Relaxed structures: Sn3N4

In Sn3N4, one N atom in 16 (site 4 of 4) was replaced by C or O. All runs used one cell of 28 atoms, in which the atoms and the lattice relaxed.

C substituting for N (site 4 of 4) in Sn3N4 (P31c), 1 in 16, spin-polarized, relaxed in PBEsol:
{"group": "P3", "cell": {"a": 9.138, "c": 6.577}, "sites": [["C", "1c", "2/3", "1/3", 0.3642], ["N", "1a", 0, 0, 0.4973], ["N", "1a", 0, 0, 0.9954], ["N", "1b", "1/3", "2/3", 0.8764], ["N", "3d", 0.0035, 0.6774, 0.7602], ["N", "3d", 0.0064, 0.68, 0.2552], ["N", "3d", 0.0456, 0.3824, 0.5394], ["N", "3d", 0.3779, 0.039, 0.0379], ["Sn", "3d", 0.0806, 0.8281, 0.5067], ["Sn", "3d", 0.0852, 0.5072, 0.8099], ["Sn", "3d", 0.2526, 0.1714, 0.0069], ["Sn", "3d", 0.5028, 0.0745, 0.3086]]}

O substituting for N (site 4 of 4) in Sn3N4 (P31c), 1 in 16, relaxed in PBEsol:
{"group": "P3", "cell": {"a": 9.113, "c": 6.667}, "sites": [["N", "1b", "1/3", "2/3", 0.0294], ["N", "1b", "1/3", "2/3", 0.5272], ["N", "1c", "2/3", "1/3", 0.872], ["N", "3d", 0.0023, 0.6473, 0.7662], ["N", "3d", 0.0306, 0.7021, 0.2723], ["N", "3d", 0.2867, 0.0055, 0.0264], ["N", "3d", 0.375, 0.0456, 0.5313], ["O", "1a", 0, 0, 0.3556], ["Sn", "3d", 0.0825, 0.5899, 0.5062], ["Sn", "3d", 0.1606, 0.7463, 0.0047], ["Sn", "3d", 0.2549, 0.0849, 0.2996], ["Sn", "3d", 0.4193, 0.1711, 0.8012]]}
